BeZr2Co5C2 (P4/mbm)

The starting structure is that of BeSc2Ir5B2 (P4/mbm), with Ir replaced by Co, B replaced by C, and Sc replaced by Zr.

Method
VASP relaxed the atoms and the lattice in PBE, with PBE PAW potentials (Be, C, Co, Zr_sv), a 520 eV cutoff, Gaussian smearing of 0.1 eV and 3×3×9 k-points along the computed cell's own vectors. The spins are collinear and spin–orbit coupling is left out, so no moment has an orbital part. An atom's moment is the part within a sphere round it, so the atoms' moments needn't add up to the cell's.

Computing times, on virtual CPUs of a shared server
Method | k-points | Work | Runs | Total CPU time
PBE (VASP) | 3×3×9 | 1 cell of 20 atoms, relaxed | 5 | 1.9 h
A total includes any relaxation, mostly from another method's geometry, and further runs for band edges, spin states, other properties or references, whose cells and meshes can differ.

The PBE formation energy is against the pure elements, each relaxed by the same method, and has no fitted corrections. In a test on known compounds, such values lay typically 0.05 eV per atom from measured enthalpies, and over 0.18 in one case of ten. It doesn't show whether the crystal is stable against other compounds.

Structure
The crystal is tetragonal (P4/mbm). Its 20-atom cell in JSON:
{"lattice_angstrom": [[8.5122, 0.0, 0.0], [0.0, 8.5122, 0.0], [0.0, 0.0, 2.9947]], "species": ["Be", "Be", "C", "C", "C", "C", "Co", "Co", "Co", "Co", "Co", "Co", "Co", "Co", "Co", "Co", "Zr", "Zr", "Zr", "Zr"], "fractional": [[0.0, 0.0, 0.0], [0.5, 0.5, 0.0], [0.1217, 0.6217, 0.0], [0.8783, 0.3783, 0.0], [0.6217, 0.8783, 0.0], [0.3783, 0.1217, 0.0], [0.2215, 0.067, 0.5], [0.7785, 0.933, 0.5], [0.067, 0.7785, 0.5], [0.7215, 0.433, 0.5], [0.933, 0.2215, 0.5], [0.2785, 0.567, 0.5], [0.567, 0.7215, 0.5], [0.433, 0.2785, 0.5], [0.5, 0.0, 0.5], [0.0, 0.5, 0.5], [0.6781, 0.1781, 0.0], [0.3219, 0.8219, 0.0], [0.1781, 0.3219, 0.0], [0.8219, 0.6781, 0.0]]}

Spin moments in μB, in the same order of atoms:
PBE: 0.00 0.00 0.00 0.00 0.00 0.00 0.00 0.00 0.00 0.00 0.00 0.00 0.00 0.00 0.00 0.00 0.00 0.00 0.00 0.00

Results
Net spin moment of the 20-atom cell: PBE gives 0.00 μB
Formation energy: PBE gives −0.193 eV/atom
Volume: PBE gives 10.85 Å³ per atom

In PBE the state given has no atom with a moment of 0.1 μB or more, and no gap or one of under 0.1 eV. Its spins started with sizes of 2.5 μB on Co. The crystal was first relaxed from a start with parallel spins, and two other patterns of signs were then tried at that geometry. Both ended with much the same moments as the first. An order that wasn't tried may lie lower. The relaxation kept the symmetry of the atoms and their starting spins. Any distortions of under 0.02 Å were then averaged out.